Relaxed structures: Y6In2O

One point defect at a time was put into Y6In2O: Y vacancy; In vacancy; O interstitial. The perfect cell has 36 atoms. Its lattice was held, and the atoms relaxed.

A neutral Y vacancy in Y6In2O (Fm-3m), 36-atom cell, relaxed in r2SCAN:
{"group": "P4mm", "cell": {"a": 9.688, "c": 9.688}, "sites": [["In", "4d", 0.2439, 0.2439, 0.7503], ["In", "4d", 0.2529, 0.2529, 0.25], ["O", "1a", 0, 0, 0.0004], ["O", "1b", 0.5, 0.5, 0.0117], ["O", "2c", 0, 0.5, 0.494], ["Y", "1a", 0, 0, 0.2477], ["Y", "1a", 0, 0, 0.7533], ["Y", "1b", 0.5, 0.5, 0.2542], ["Y", "2c", 0, 0.5, 0.2504], ["Y", "2c", 0, 0.5, 0.7457], ["Y", "4e", 0, 0.2474, 0.0004], ["Y", "4e", 0, 0.2544, 0.4994], ["Y", "4f", 0.2489, 0.5, 0.5153], ["Y", "4f", 0.2605, 0.5, 0.9843]]}

A neutral Y vacancy in Y6In2O (Fm-3m), 36-atom cell, relaxed in PBEsol:
{"group": "P4mm", "cell": {"a": 9.562, "c": 9.562}, "sites": [["In", "4d", 0.2441, 0.2441, 0.7506], ["In", "4d", 0.253, 0.253, 0.25], ["O", "1a", 0, 0, 0.0003], ["O", "1b", 0.5, 0.5, 0.007], ["O", "2c", 0, 0.5, 0.4948], ["Y", "1a", 0, 0, 0.2474], ["Y", "1a", 0, 0, 0.7536], ["Y", "1b", 0.5, 0.5, 0.2533], ["Y", "2c", 0, 0.5, 0.2513], ["Y", "2c", 0, 0.5, 0.7446], ["Y", "4e", 0, 0.2476, 0.0006], ["Y", "4e", 0, 0.2541, 0.4989], ["Y", "4f", 0.2491, 0.5, 0.5148], ["Y", "4f", 0.2599, 0.5, 0.986]]}

A neutral In vacancy in Y6In2O (Fm-3m), 36-atom cell, relaxed in r2SCAN:
{"group": "P-43m", "cell": {"a": 9.688}, "sites": [["In", "1a", 0, 0, 0], ["In", "3c", 0, 0.5, 0.5], ["In", "3d", 0, 0, 0.5], ["O", "4e", 0.2485, 0.2485, 0.7515], ["Y", "12i", 0.0017, 0.2509, 0.7491], ["Y", "12i", 0.2471, 0.2471, 0.5057]]}

A neutral In vacancy in Y6In2O (Fm-3m), 36-atom cell, relaxed in PBEsol:
{"group": "P-43m", "cell": {"a": 9.562}, "sites": [["In", "1a", 0, 0, 0], ["In", "3c", 0, 0.5, 0.5], ["In", "3d", 0, 0, 0.5], ["O", "4e", 0.248, 0.248, 0.752], ["Y", "12i", 0.0015, 0.2506, 0.7494], ["Y", "12i", 0.2479, 0.2479, 0.5056]]}

A neutral O interstitial in Y6In2O (Fm-3m), 36-atom cell, relaxed in r2SCAN:
{"group": "Pm-3m", "cell": {"a": 9.688}, "sites": [["In", "8g", 0.2508, 0.2508, 0.2508], ["O", "1a", 0, 0, 0], ["O", "1b", 0.5, 0.5, 0.5], ["O", "3c", 0, 0.5, 0.5], ["Y", "6e", 0, 0, 0.2466], ["Y", "6f", 0.2494, 0.5, 0.5], ["Y", "12h", 0, 0.2538, 0.5]]}

A neutral O interstitial in Y6In2O (Fm-3m), 36-atom cell, relaxed in PBEsol:
{"group": "Pm-3m", "cell": {"a": 9.562}, "sites": [["In", "8g", 0.2508, 0.2508, 0.2508], ["O", "1a", 0, 0, 0], ["O", "1b", 0.5, 0.5, 0.5], ["O", "3c", 0, 0.5, 0.5], ["Y", "6e", 0, 0, 0.2468], ["Y", "6f", 0.2498, 0.5, 0.5], ["Y", "12h", 0, 0.2538, 0.5]]}
